Relaxed structures: Tl2SnF6

In Tl2SnF6, a fraction x of the Tl atoms was replaced by Cs. Every composition used one cell of 9 atoms with 2 of these sites, and the atoms and the lattice relaxed.

Tl2SnF6 (P-3m1), relaxed in PBE:
{"group": "P-3m1", "cell": {"a": 6.187, "c": 5.001}, "sites": [["F", "6i", 0.1558, 0.3116, 0.2223], ["Sn", "1a", 0, 0, 0], ["Tl", "2d", "1/3", "2/3", 0.6903]]}

Cs2SnF6 (P-3m1), relaxed in PBE:
{"group": "P-3m1", "cell": {"a": 6.451, "c": 5.214}, "sites": [["Cs", "2d", "1/3", "2/3", 0.6981], ["F", "6i", 0.1495, 0.299, 0.2133], ["Sn", "1a", 0, 0, 0]]}
